Relaxed structures: Zn7SeTe6

In Zn7SeTe6, every Zn atom was replaced by Cd or Hg. Each began in the structure of Zn7SeTe6, and the atoms and the lattice relaxed within its symmetry.

Zn7SeTe6 (R3m), relaxed in LDA (CP2K):
{"group": "R3m", "cell": {"a": 4.221, "c": 72.255}, "sites": [["Se", "3a", 0, 0, 0.8217], ["Te", "3a", 0, 0, 0.109], ["Te", "3a", 0, 0, 0.2488], ["Te", "3a", 0, 0, 0.394], ["Te", "3a", 0, 0, 0.5338], ["Te", "3a", 0, 0, 0.6789], ["Te", "3a", 0, 0, 0.9638], ["Zn", "3a", 0, 0, 0.073], ["Zn", "3a", 0, 0, 0.2127], ["Zn", "3a", 0, 0, 0.3579], ["Zn", "3a", 0, 0, 0.4976], ["Zn", "3a", 0, 0, 0.6429], ["Zn", "3a", 0, 0, 0.7881], ["Zn", "3a", 0, 0, 0.9278]]}

Cd7SeTe6 (R3m), relaxed in PBEsol (our DFT code):
{"group": "R3m", "cell": {"a": 4.551, "c": 77.921}, "sites": [["Cd", "3a", 0, 0, 0.073], ["Cd", "3a", 0, 0, 0.2127], ["Cd", "3a", 0, 0, 0.3579], ["Cd", "3a", 0, 0, 0.4976], ["Cd", "3a", 0, 0, 0.6429], ["Cd", "3a", 0, 0, 0.788], ["Cd", "3a", 0, 0, 0.9278], ["Se", "3a", 0, 0, 0.8219], ["Te", "3a", 0, 0, 0.109], ["Te", "3a", 0, 0, 0.2488], ["Te", "3a", 0, 0, 0.3939], ["Te", "3a", 0, 0, 0.5337], ["Te", "3a", 0, 0, 0.6789], ["Te", "3a", 0, 0, 0.9638]]}

Hg7SeTe6 (R3m), relaxed in PBEsol (our DFT code):
{"group": "R3m", "cell": {"a": 4.569, "c": 78.217}, "sites": [["Hg", "3a", 0, 0, 0.073], ["Hg", "3a", 0, 0, 0.2129], ["Hg", "3a", 0, 0, 0.3579], ["Hg", "3a", 0, 0, 0.4977], ["Hg", "3a", 0, 0, 0.6429], ["Hg", "3a", 0, 0, 0.7878], ["Hg", "3a", 0, 0, 0.9279], ["Se", "3a", 0, 0, 0.8218], ["Te", "3a", 0, 0, 0.1089], ["Te", "3a", 0, 0, 0.2488], ["Te", "3a", 0, 0, 0.3939], ["Te", "3a", 0, 0, 0.5339], ["Te", "3a", 0, 0, 0.6788], ["Te", "3a", 0, 0, 0.9638]]}

Hg7SeTe6 (R3m), relaxed in LDA (CP2K):
{"group": "R3m", "cell": {"a": 4.543, "c": 77.764}, "sites": [["Hg", "3a", 0, 0, 0.0731], ["Hg", "3a", 0, 0, 0.2128], ["Hg", "3a", 0, 0, 0.358], ["Hg", "3a", 0, 0, 0.4975], ["Hg", "3a", 0, 0, 0.6429], ["Hg", "3a", 0, 0, 0.788], ["Hg", "3a", 0, 0, 0.9278], ["Se", "3a", 0, 0, 0.8219], ["Te", "3a", 0, 0, 0.109], ["Te", "3a", 0, 0, 0.2488], ["Te", "3a", 0, 0, 0.3939], ["Te", "3a", 0, 0, 0.5337], ["Te", "3a", 0, 0, 0.6789], ["Te", "3a", 0, 0, 0.9638]]}
